Relaxed structures: MgZnSSe

One point defect at a time was put into MgZnSSe: Zn vacancy (next to 3 S and 1 Se); Se vacancy (next to 4 Mg); Se vacancy (next to 1 Mg and 3 Zn). The perfect cell has 48 atoms. Its lattice was held, and the atoms relaxed.

MgZnSSe (P3m1), relaxed in PBE:
{"group": "P3m1", "cell": {"a": 4.033, "c": 19.917}, "sites": [["Mg", "1a", 0, 0, 0.4936], ["Mg", "1b", "1/3", "2/3", 0.1615], ["Mg", "1c", "2/3", "1/3", 0.674], ["S", "1a", 0, 0, 0.8827], ["S", "1b", "1/3", "2/3", 0.0375], ["S", "1c", "2/3", "1/3", 0.2015], ["Se", "1a", 0, 0, 0.3631], ["Se", "1b", "1/3", "2/3", 0.7235], ["Se", "1c", "2/3", "1/3", 0.544], ["Zn", "1a", 0, 0, 0.0013], ["Zn", "1b", "1/3", "2/3", 0.848], ["Zn", "1c", "2/3", "1/3", 0.3195]]}

A neutral Zn vacancy (next to 3 S and 1 Se) in MgZnSSe (P3m1), 48-atom cell, relaxed in PBE:
{"group": "P3m1", "cell": {"a": 8.067, "c": 19.917}, "sites": [["Mg", "1a", 0, 0, 0.8407], ["Mg", "1b", "1/3", "2/3", 0.5046], ["Mg", "1c", "2/3", "1/3", 0.3257], ["Mg", "3d", 0.0005, 0.5003, 0.8392], ["Mg", "3d", 0.159, 0.318, 0.3247], ["Mg", "3d", 0.3329, 0.1665, 0.5061], ["S", "1a", 0, 0, 0.9647], ["S", "1b", "1/3", "2/3", 0.1188], ["S", "1c", "2/3", "1/3", 0.7988], ["S", "3d", 0.0013, 0.5006, 0.9627], ["S", "3d", 0.1663, 0.3327, 0.7987], ["S", "3d", 0.3504, 0.1752, 0.1175], ["Se", "1a", 0, 0, 0.2621], ["Se", "1b", "1/3", "2/3", 0.6361], ["Se", "1c", "2/3", "1/3", 0.4562], ["Se", "3d", 0.0024, 0.5012, 0.2772], ["Se", "3d", 0.166, 0.3321, 0.4553], ["Se", "3d", 0.3334, 0.1667, 0.6369], ["Zn", "1b", "1/3", "2/3", 0.0001], ["Zn", "1c", "2/3", "1/3", 0.6813], ["Zn", "3d", 0.1668, 0.3335, 0.6811], ["Zn", "3d", 0.3355, 0.1677, 0.0013], ["Zn", "3d", 0.5022, 0.0045, 0.1521]]}

A neutral Se vacancy (next to 4 Mg) in MgZnSSe (P3m1), 48-atom cell, relaxed in PBE:
{"group": "P3m1", "cell": {"a": 8.067, "c": 19.917}, "sites": [["Mg", "1a", 0, 0, 0.3407], ["Mg", "1b", "1/3", "2/3", 0.8374], ["Mg", "1c", "2/3", "1/3", 0.504], ["Mg", "3d", 0.1488, 0.2977, 0.5009], ["Mg", "3d", 0.3348, 0.1674, 0.8376], ["Mg", "3d", 0.5003, 0.0007, 0.3271], ["S", "1a", 0, 0, 0.7985], ["S", "1b", "1/3", "2/3", 0.9624], ["S", "1c", "2/3", "1/3", 0.1208], ["S", "3d", 0.0006, 0.5003, 0.796], ["S", "3d", 0.1664, 0.3328, 0.1184], ["S", "3d", 0.3345, 0.1673, 0.9627], ["Se", "1b", "1/3", "2/3", 0.2773], ["Se", "1c", "2/3", "1/3", 0.6346], ["Se", "3d", 0.0049, 0.5025, 0.4569], ["Se", "3d", 0.1648, 0.3295, 0.633], ["Se", "3d", 0.325, 0.1625, 0.2809], ["Zn", "1a", 0, 0, 0.6804], ["Zn", "1b", "1/3", "2/3", 0.1531], ["Zn", "1c", "2/3", "1/3", 0.0011], ["Zn", "3d", 0.0011, 0.5005, 0.6769], ["Zn", "3d", 0.1664, 0.3328, 0.9992], ["Zn", "3d", 0.3305, 0.1652, 0.155]]}

A neutral Se vacancy (next to 1 Mg and 3 Zn) in MgZnSSe (P3m1), 48-atom cell, relaxed in PBE:
47
Lattice="8.0666 0 0 -4.0333 6.9859 0 0 0 19.9166" pbc="T T T"
S 2.022 3.479 2.344
S 6.044 3.479 2.344
S 0 6.983 2.319
S 4.033 6.976 2.324
Zn 0 2.31 3.043
Zn -2.018 5.815 3.032
Zn 2.017 5.815 3.032
Zn 4.033 2.307 3.083
Se 0 2.268 5.529
Se -2.029 5.785 5.511
Se 2.028 5.785 5.511
Se 4.033 2.25 5.586
Mg 0 4.614 6.467
Mg 4.033 4.607 6.527
Mg 1.989 1.096 6.589
Mg 6.077 1.096 6.589
Se 0 4.583 9.047
Se 4.033 4.535 9.118
Se 1.888 0.978 9.208
Se 6.178 0.978 9.208
Mg 0 6.925 10.031
Mg 1.986 3.363 10.053
Mg 6.08 3.363 10.053
Mg 4.033 6.709 10.527
Se -2.048 3.553 12.636
Se 2.047 3.553 12.636
Se 0 6.929 12.66
Zn 4.033 5.406 13.156
Zn 2.258 1.352 13.586
Zn 5.808 1.352 13.586
Zn 0 4.558 13.554
S 4.033 4.804 15.686
S 2.025 1.225 15.88
S 6.041 1.225 15.88
S 0 4.698 15.894
Mg 4.033 2.508 16.628
Mg 0 2.386 16.694
Mg -2.047 5.851 16.655
Mg 2.046 5.851 16.655
S 4.033 2.365 19.115
S -2.019 5.836 19.139
S 2.018 5.836 19.139
S 0 2.341 19.162
Zn 0 0.005 19.88
Zn 4.033 0.022 19.863
Zn -2.024 3.507 19.893
Zn 2.023 3.507 19.893
